Mg2GeSiN4 (I-4)

Mg2GeSiN4 was built from Mg2SnSiN4 (I-4; itself made from MgSiN2 by substitution) by replacing Sn by Ge.

We optimised the atoms and lattice with plane-wave PBEsol in our DFT code, keeping the symmetry. We then ran the hybrid PBE0@PBE (GPAW) on the result. For comparison we relaxed it with r2SCAN+SOC (our DFT code).

Computing times, on virtual CPUs of a shared Intel Xeon (Granite Rapids) server
Method | k-points | One run
PBEsol (our DFT code) | 7×7×7 | 44 s on 1 CPU
r2SCAN+SOC (our DFT code) | 7×7×7 | 3.5 min on 2 CPUs
PBE0@PBE (GPAW) | 4×4×4 | not given
One run is the wall time to compute the 8-atom cell from scratch, at fixed geometry with those k-points, plus any analysis of its bands, orbitals and charges, which differs between methods.

Property | Method and value
Band gap (eV) | PBEsol gives 3.37, PBE0@PBE gives 5.47, r2SCAN+SOC gives 4.04
Formation energy (eV/atom) | PBEsol gives −0.947, r2SCAN+SOC gives −1.019
Volume per atom (Å³) | PBEsol gives 11.18, r2SCAN+SOC gives 11.12
Mean static permittivity | PBEsol gives 9.2
Bulk modulus (GPa) | PBEsol gives 167
Harmonic-mean electron mass (m_e) | PBEsol gives 0.348

In PBEsol the gap is indirect; the valence edge is mainly N p; the conduction edge is mainly N s and Mg s. Local-orbital rev-vdW-DF2 in the program CP2K has no result, as it failed a test of convergence.

At 0 K, PBEsol finds no imaginary vibration at the zone centre.

data_Mg2GeSiN4
_symmetry_space_group_name_H-M 'I-4'
_symmetry_Int_Tables_number 82
_cell_length_a 4.656
_cell_length_b 4.656
_cell_length_c 8.249
_cell_angle_alpha 90
_cell_angle_beta 90
_cell_angle_gamma 90
loop_
_atom_site_label
_atom_site_fract_x
_atom_site_fract_y
_atom_site_fract_z
N1 0.2605 0.2 0.3698
Mg1 0 0 0
Mg2 0 0.5 0.25
Si1 0.5 0 0.25
Ge1 0 0 0.5

Mg has 4 N at 2.09 to 2.10 Å; Si has 4 N at 1.76 Å; Ge has 4 N at 1.87 Å.